Computed properties of Sc4RhCu2Ga (R-3m)

The starting structure is a calculated one from the Alexandria database (agm004797711).

How was it computed?
r2SCAN: meta-GGA DFT (our DFT code), gave the structure
HSE06: hybrid DFT (our DFT code), at the r2SCAN geometry
PBEsol: plane-wave DFT (our DFT code), relaxed for itself
PET-OMat-S: machine-learned potential, relaxed for itself

Computing times, on virtual CPUs of a shared AMD EPYC server
Method | k-points | One run
r2SCAN (our DFT code) | 10×10×10 | 96 s on 1 CPU
r2SCAN (VASP) | 10×10×10 | not given
PBEsol (our DFT code) | 10×10×10 | 56 s on 1 CPU
r2SCAN+D3(BJ) (our DFT code) | 10×10×10 | 61 s on 1 CPU
HSE06 (our DFT code) | 10×10×10 | 54 s on 16 CPUs
PET-OMat-S | n/a | under 1 s on 1 CPU
One run is the wall time to compute the 8-atom cell from scratch, at fixed geometry with those k-points, plus any analysis of its bands, orbitals and charges, which differs between methods.

HSE06 tends to make a metal's bands too wide and its moments too large, so a GGA is often nearer to measurement. The density of states is a broadened average over interpolated bands, and can be 20% or more from the value at the Fermi level itself.

What does the calculation predict?
Formation energy (eV/atom): r2SCAN gives −0.605, PBEsol gives −0.566, PET-OMat-S gives −0.558
Volume per atom (Å³): r2SCAN gives 17.31, PBEsol gives 16.88, PET-OMat-S gives 17.61
Bulk modulus (GPa): PBEsol gives 107, PET-OMat-S gives 94
Density of states at E_F (states/eV per atom): r2SCAN gives 0.59, HSE06 gives 0.49, PBEsol gives 0.64
Shear modulus (GPa): PBEsol gives 47, PET-OMat-S gives 40
Debye temperature from elasticity (K): PBEsol gives 366, PET-OMat-S gives 343
Highest phonon at Γ (cm⁻¹): PBEsol gives 249, PET-OMat-S gives 239

It has no band gap in r2SCAN. It has none in HSE06 either.

What is known of its stability?
At 0 K, PBEsol finds no imaginary vibration at the zone centre.

Where are the atoms?
{"space_group": "R-3m (No. 166, hexagonal axes)", "abc_angstrom": [4.606, 4.606, 22.617], "angles": [90, 90, 120], "sites": [["Sc", "6c", 0, 0, 0.1212], ["Sc", "6c", 0, 0, 0.3721], ["Cu", "6c", 0, 0, 0.2471], ["Ga", "3b", 0, 0, 0.5], ["Rh", "3a", 0, 0, 0]]}